W3Se4 (R-3)

W3Se4 was built from Mo3Se4 (R-3) by replacing Mo by W.

r2SCAN: meta-GGA DFT (VASP), gave the structure
PBEsol: plane-wave DFT (GPAW), relaxed for itself
MACE-MPA-0: machine-learned potential, relaxed for itself

Computing times, on virtual CPUs of a shared Intel Xeon server
Method | k-points | One run
r2SCAN (VASP) | 5×5×5 | not given
r2SCAN (GPAW) | 5×5×5 | 8.4 min on 8 CPUs
PBEsol (GPAW) | 5×5×5 | 3.4 min on 8 CPUs
OFR2 (VASP) | 5×5×5 | not given
MACE-MPA-0 | n/a | under 1 s on 1 CPU
One run is the wall time to compute the 14-atom cell from scratch, at fixed geometry with those k-points, plus any analysis of its bands, orbitals and charges, which differs between methods.

Formation energy (eV/atom): r2SCAN gives −0.376, PBEsol gives −0.355, MACE-MPA-0 gives −0.351
Volume per atom (Å³): r2SCAN gives 22.08, PBEsol gives 20.69, MACE-MPA-0 gives 22.27
Bulk modulus (GPa): MACE-MPA-0 gives 28

It has no band gap in r2SCAN.

At 0 K, MACE-MPA-0 finds no imaginary vibration at the zone centre.

The crystal is trigonal (R-3). Its primitive cell in POSCAR format:
W3Se4
1.0
4.8615 2.8068 3.7753
-4.8615 2.8068 3.7753
0 -5.6135 3.7753
Se W
8 6
Direct
0.2177 0.2177 0.2177
0.7823 0.7823 0.7823
0.2584 0.6164 0.8751
0.7416 0.3836 0.1249
0.8751 0.2584 0.6164
0.1249 0.7416 0.3836
0.6164 0.8751 0.2584
0.3836 0.1249 0.7416
0.4139 0.5472 0.2332
0.5861 0.4528 0.7668
0.2332 0.4139 0.5472
0.7668 0.5861 0.4528
0.5472 0.2332 0.4139
0.4528 0.7668 0.5861